Relaxed structures: MgZn3O4

In MgZn3O4, every O atom was replaced by S or Se. Each began in the structure of MgZn3O4, and the atoms and the lattice relaxed within its symmetry.

MgZn3O4 (Pm-3m), relaxed in LDA (VASP):
{"group": "Pm-3m", "cell": {"a": 4.21}, "sites": [["Mg", "1b", 0.5, 0.5, 0.5], ["O", "1a", 0, 0, 0], ["O", "3c", 0, 0.5, 0.5], ["Zn", "3d", 0, 0, 0.5]]}

MgZn3S4 (Pm-3m), unstable to distortion according to a learned potential, relaxed in PBEsol (Quantum ESPRESSO):
{"group": "Pm-3m", "cell": {"a": 5.056}, "sites": [["Mg", "1b", 0.5, 0.5, 0.5], ["S", "1a", 0, 0, 0], ["S", "3c", 0, 0.5, 0.5], ["Zn", "3d", 0, 0, 0.5]]}

MgZn3S4 (Pm-3m), unstable to distortion according to a learned potential, relaxed in LDA (VASP):
{"group": "Pm-3m", "cell": {"a": 5.016}, "sites": [["Mg", "1b", 0.5, 0.5, 0.5], ["S", "1a", 0, 0, 0], ["S", "3c", 0, 0.5, 0.5], ["Zn", "3d", 0, 0, 0.5]]}

MgZn3S4 (Pm-3m), unstable to distortion according to a learned potential, relaxed in PBE (SIESTA):
{"group": "Pm-3m", "cell": {"a": 5.155}, "sites": [["Mg", "1b", 0.5, 0.5, 0.5], ["S", "1a", 0, 0, 0], ["S", "3c", 0, 0.5, 0.5], ["Zn", "3d", 0, 0, 0.5]]}

MgZn3Se4 (Pm-3m), unstable to distortion according to a learned potential, relaxed in PBEsol (Quantum ESPRESSO):
{"group": "Pm-3m", "cell": {"a": 5.312}, "sites": [["Mg", "1b", 0.5, 0.5, 0.5], ["Se", "1a", 0, 0, 0], ["Se", "3c", 0, 0.5, 0.5], ["Zn", "3d", 0, 0, 0.5]]}

MgZn3Se4 (Pm-3m), unstable to distortion according to a learned potential, relaxed in LDA (VASP):
{"group": "Pm-3m", "cell": {"a": 5.271}, "sites": [["Mg", "1b", 0.5, 0.5, 0.5], ["Se", "1a", 0, 0, 0], ["Se", "3c", 0, 0.5, 0.5], ["Zn", "3d", 0, 0, 0.5]]}

MgZn3Se4 (Pm-3m), unstable to distortion according to a learned potential, relaxed in PBE (SIESTA):
{"group": "Pm-3m", "cell": {"a": 5.435}, "sites": [["Mg", "1b", 0.5, 0.5, 0.5], ["Se", "1a", 0, 0, 0], ["Se", "3c", 0, 0.5, 0.5], ["Zn", "3d", 0, 0, 0.5]]}
